Relaxed structures: VPbO2

A uniaxial stress strained VPbO2 along [11-20]. Positive strain is tensile. Indices refer to the conventional cell of the ordered crystal (R-3m). The atoms and the rest of the lattice relaxed, so that the only stress is the imposed one.

VPbO2 (R-3m), spin-polarized, relaxed in BEEF-vdW (VASP):
{"group": "R-3m", "cell": {"a": 3.159, "c": 20.98}, "sites": [["O", "6c", 0, 0, 0.1207], ["Pb", "3a", 0, 0, 0], ["V", "3b", 0, 0, 0.5]]}

VPbO2 (R-3m), -2% uniaxial strain along [11-20], spin-polarized, relaxed in PBEsol (our DFT code):
{"group": "C2/m", "cell": {"a": 5.423, "b": 3.026, "c": 7.145, "beta": 104.85}, "sites": [["O", "4i", 0.1218, 0, 0.3609], ["Pb", "2a", 0, 0, 0], ["V", "2d", 0, 0.5, 0.5]]}

VPbO2 (R-3m), -2% uniaxial strain along [11-20], spin-polarized, relaxed in BEEF-vdW (VASP):
{"group": "C2/m", "cell": {"a": 5.562, "b": 3.096, "c": 7.231, "beta": 104.65}, "sites": [["O", "4i", 0.1211, 0, 0.3615], ["Pb", "2a", 0, 0, 0], ["V", "2d", 0, 0.5, 0.5]]}

VPbO2 (R-3m), -2% uniaxial strain along [11-20], spin-polarized, relaxed in r2SCAN (our DFT code) (doubtful: the cells may be in different spin or electronic states, so their differences needn't come from the stated change):
{"group": "C2/m", "cell": {"a": 5.545, "b": 3.054, "c": 7.056, "beta": 103.92}, "sites": [["O", "4i", 0.12, 0, 0.3606], ["Pb", "2a", 0, 0, 0], ["V", "2d", 0, 0.5, 0.5]]}

VPbO2 (R-3m), -2% uniaxial strain along [11-20], spin-polarized, relaxed in HSE06 (our DFT code) (doubtful: the cells may be in different spin or electronic states, so their differences needn't come from the stated change):
{"group": "C2/m", "cell": {"a": 5.572, "b": 3.066, "c": 6.975, "beta": 104.16}, "sites": [["O", "4i", 0.1183, 0, 0.3571], ["Pb", "2a", 0, 0, 0], ["V", "2d", 0, 0.5, 0.5]]}

VPbO2 (R-3m), -1% uniaxial strain along [11-20], spin-polarized, relaxed in PBEsol (our DFT code):
{"group": "C2/m", "cell": {"a": 5.399, "b": 3.057, "c": 7.131, "beta": 104.73}, "sites": [["O", "4i", 0.1217, 0, 0.3613], ["Pb", "2a", 0, 0, 0], ["V", "2d", 0, 0.5, 0.5]]}

VPbO2 (R-3m), -1% uniaxial strain along [11-20], spin-polarized, relaxed in BEEF-vdW (VASP):
{"group": "C2/m", "cell": {"a": 5.54, "b": 3.127, "c": 7.223, "beta": 104.61}, "sites": [["O", "4i", 0.1213, 0, 0.3621], ["Pb", "2a", 0, 0, 0], ["V", "2d", 0, 0.5, 0.5]]}

VPbO2 (R-3m), -1% uniaxial strain along [11-20], spin-polarized, relaxed in r2SCAN (our DFT code) (doubtful: the cells may be in different spin or electronic states, so their differences needn't come from the stated change):
{"group": "C2/m", "cell": {"a": 5.53, "b": 3.085, "c": 7.046, "beta": 103.78}, "sites": [["O", "4i", 0.1202, 0, 0.3611], ["Pb", "2a", 0, 0, 0], ["V", "2d", 0, 0.5, 0.5]]}

VPbO2 (R-3m), -1% uniaxial strain along [11-20], spin-polarized, relaxed in HSE06 (our DFT code) (doubtful: the cells may be in different spin or electronic states, so their differences needn't come from the stated change):
{"group": "C2/m", "cell": {"a": 5.552, "b": 3.098, "c": 6.97, "beta": 104.19}, "sites": [["O", "4i", 0.1178, 0, 0.3574], ["Pb", "2a", 0, 0, 0], ["V", "2d", 0, 0.5, 0.5]]}

VPbO2 (R-3m), +1% uniaxial strain along [11-20], spin-polarized, relaxed in PBEsol (our DFT code):
{"group": "C2/m", "cell": {"a": 5.292, "b": 3.119, "c": 7.116, "beta": 104.24}, "sites": [["O", "4i", 0.119, 0, 0.3612], ["Pb", "2a", 0, 0, 0], ["V", "2d", 0, 0.5, 0.5]]}

VPbO2 (R-3m), +1% uniaxial strain along [11-20], spin-polarized, relaxed in BEEF-vdW (VASP):
{"group": "C2/m", "cell": {"a": 5.398, "b": 3.191, "c": 7.234, "beta": 104.51}, "sites": [["O", "4i", 0.12, 0, 0.3615], ["Pb", "2a", 0, 0, 0], ["V", "2d", 0, 0.5, 0.5]]}

VPbO2 (R-3m), +1% uniaxial strain along [11-20], spin-polarized, relaxed in r2SCAN (our DFT code) (doubtful: the cells may be in different spin or electronic states, so their differences needn't come from the stated change):
{"group": "C2/m", "cell": {"a": 5.322, "b": 3.147, "c": 7.128, "beta": 104.95}, "sites": [["O", "4i", 0.1189, 0, 0.3591], ["Pb", "2a", 0, 0, 0], ["V", "2d", 0, 0.5, 0.5]]}

VPbO2 (R-3m), +1% uniaxial strain along [11-20], spin-polarized, relaxed in HSE06 (our DFT code) (doubtful: the cells may be in different spin or electronic states, so their differences needn't come from the stated change):
{"group": "C2/m", "cell": {"a": 5.346, "b": 3.16, "c": 7.047, "beta": 105.44}, "sites": [["O", "4i", 0.1182, 0, 0.3555], ["Pb", "2a", 0, 0, 0], ["V", "2d", 0, 0.5, 0.5]]}

VPbO2 (R-3m), +2% uniaxial strain along [11-20], spin-polarized, relaxed in PBEsol (our DFT code):
{"group": "C2/m", "cell": {"a": 5.256, "b": 3.149, "c": 7.101, "beta": 104.04}, "sites": [["O", "4i", 0.1186, 0, 0.3612], ["Pb", "2a", 0, 0, 0], ["V", "2d", 0, 0.5, 0.5]]}

VPbO2 (R-3m), +2% uniaxial strain along [11-20], spin-polarized, relaxed in BEEF-vdW (VASP):
{"group": "C2/m", "cell": {"a": 5.369, "b": 3.222, "c": 7.224, "beta": 104.39}, "sites": [["O", "4i", 0.1202, 0, 0.3615], ["Pb", "2a", 0, 0, 0], ["V", "2d", 0, 0.5, 0.5]]}

VPbO2 (R-3m), +2% uniaxial strain along [11-20], spin-polarized, relaxed in r2SCAN (our DFT code) (doubtful: the cells may be in different spin or electronic states, so their differences needn't come from the stated change):
{"group": "C2/m", "cell": {"a": 5.298, "b": 3.178, "c": 7.113, "beta": 104.73}, "sites": [["O", "4i", 0.1191, 0, 0.3593], ["Pb", "2a", 0, 0, 0], ["V", "2d", 0, 0.5, 0.5]]}

VPbO2 (R-3m), +2% uniaxial strain along [11-20], spin-polarized, relaxed in HSE06 (our DFT code) (doubtful: the cells may be in different spin or electronic states, so their differences needn't come from the stated change):
{"group": "C2/m", "cell": {"a": 5.321, "b": 3.191, "c": 7.034, "beta": 105.25}, "sites": [["O", "4i", 0.1184, 0, 0.3558], ["Pb", "2a", 0, 0, 0], ["V", "2d", 0, 0.5, 0.5]]}

VPbO2 (R-3m), +2% uniaxial strain along [11-20], other dimensions held, spin-polarized, relaxed in PBEsol (our DFT code):
{"group": "C2/m", "cell": {"a": 5.348, "b": 3.149, "c": 7.124, "beta": 104.49}, "sites": [["O", "4i", 0.1196, 0, 0.363], ["Pb", "2a", 0, 0, 0], ["V", "2d", 0, 0.5, 0.5]]}

VPbO2 (R-3m), +2% uniaxial strain along [11-20], other dimensions held, spin-polarized, relaxed in BEEF-vdW (VASP):
{"group": "C2/m", "cell": {"a": 5.472, "b": 3.222, "c": 7.226, "beta": 104.62}, "sites": [["O", "4i", 0.1214, 0, 0.3635], ["Pb", "2a", 0, 0, 0], ["V", "2d", 0, 0.5, 0.5]]}

VPbO2 (R-3m), +2% uniaxial strain along [11-20], other dimensions held, spin-polarized, relaxed in r2SCAN (our DFT code) (doubtful: the cells may be in different spin or electronic states, so their differences needn't come from the stated change):
{"group": "C2/m", "cell": {"a": 5.397, "b": 3.178, "c": 7.128, "beta": 104.62}, "sites": [["O", "4i", 0.1218, 0, 0.361], ["Pb", "2a", 0, 0, 0], ["V", "2d", 0, 0.5, 0.5]]}

VPbO2 (R-3m), +2% uniaxial strain along [11-20], other dimensions held, spin-polarized, relaxed in HSE06 (our DFT code) (doubtful: the cells may be in different spin or electronic states, so their differences needn't come from the stated change):
{"group": "C2/m", "cell": {"a": 5.419, "b": 3.191, "c": 7.036, "beta": 104.88}, "sites": [["O", "4i", 0.1216, 0, 0.357], ["Pb", "2a", 0, 0, 0], ["V", "2d", 0, 0.5, 0.5]]}
